Relaxed structures: Sn2Ge3Si7

The amount of P in Sn2Ge3Si7 was varied, by putting it in place of one Si atom (site 6 of 7) in cells of 36 and 12 atoms. In each cell the atoms and the lattice relaxed.

P substituting for Si (site 6 of 7) in Sn2Ge3Si7 (P3m1), 4.76% P, relaxed in r2SCAN (VASP):
{"group": "P31m", "cell": {"a": 6.946, "c": 19.68}, "sites": [["Ge", "1a", 0, 0, 0.5741], ["Ge", "2b", "1/3", "2/3", 0.5739], ["Ge", "3c", 0, 0.3346, 0.1334], ["Ge", "3c", 0, 0.6662, 0.2935], ["P", "1a", 0, 0, 0.9482], ["Si", "1a", 0, 0, 0.4528], ["Si", "2b", "1/3", "2/3", 0.4528], ["Si", "2b", "1/3", "2/3", 0.9498], ["Si", "3c", 0, 0.3321, 0.2544], ["Si", "3c", 0, 0.334, 0.7595], ["Si", "3c", 0, 0.6642, 0.9143], ["Si", "3c", 0, 0.6664, 0.4162], ["Si", "3c", 0, 0.6681, 0.7949], ["Sn", "1a", 0, 0, 0.0807], ["Sn", "2b", "1/3", "2/3", 0.0805], ["Sn", "3c", 0, 0.3337, 0.6273]]}

P substituting for Si (site 6 of 7) in Sn2Ge3Si7 (P3m1), 4.76% P, relaxed in PBEsol (GPAW):
{"group": "P31m", "cell": {"a": 6.938, "c": 19.667}, "sites": [["Ge", "1a", 0, 0, 0.5745], ["Ge", "2b", "1/3", "2/3", 0.5741], ["Ge", "3c", 0, 0.3339, 0.2934], ["Ge", "3c", 0, 0.6654, 0.1329], ["P", "1a", 0, 0, 0.9479], ["Si", "1a", 0, 0, 0.4527], ["Si", "2b", "1/3", "2/3", 0.4526], ["Si", "2b", "1/3", "2/3", 0.9493], ["Si", "3c", 0, 0.3315, 0.7949], ["Si", "3c", 0, 0.3336, 0.4164], ["Si", "3c", 0, 0.3344, 0.9143], ["Si", "3c", 0, 0.6656, 0.76], ["Si", "3c", 0, 0.668, 0.2543], ["Sn", "1a", 0, 0, 0.0799], ["Sn", "2b", "1/3", "2/3", 0.0798], ["Sn", "3c", 0, 0.6661, 0.6282]]}

P substituting for Si (site 6 of 7) in Sn2Ge3Si7 (P3m1), 14.3% P, relaxed in r2SCAN (VASP):
12
Lattice="4.0423 0 0 -2.0212 -3.5007 0 0 0 -19.3355" pbc="T T T"
Sn 0 -2.334 -17.851
Ge 0 0 -16.855
Si 0 0 -14.47
Ge 2.021 -1.167 -13.716
Si 2.021 -1.167 -11.3
Si 0 -2.334 -10.591
Ge 0 -2.334 -8.204
Sn 0 0 -7.17
Si 0 0 -4.563
Si 2.021 -1.167 -3.881
Si 2.021 -1.167 -1.533
P 0 -2.334 -1.043

P substituting for Si (site 6 of 7) in Sn2Ge3Si7 (P3m1), 14.3% P, relaxed in PBEsol (GPAW):
12
Lattice="4.0373 0 0 -2.0187 -3.4964 0 0 0 -19.3001" pbc="T T T"
Sn 0 -2.331 -17.833
Ge 0 0 -16.836
Si 0 0 -14.444
Ge 2.019 -1.165 -13.693
Si 2.019 -1.165 -11.274
Si 0 -2.331 -10.578
Ge 0 -2.331 -8.183
Sn 0 0 -7.14
Si 0 0 -4.541
Si 2.019 -1.165 -3.872
Si 2.019 -1.165 -1.526
P 0 -2.331 -1.056
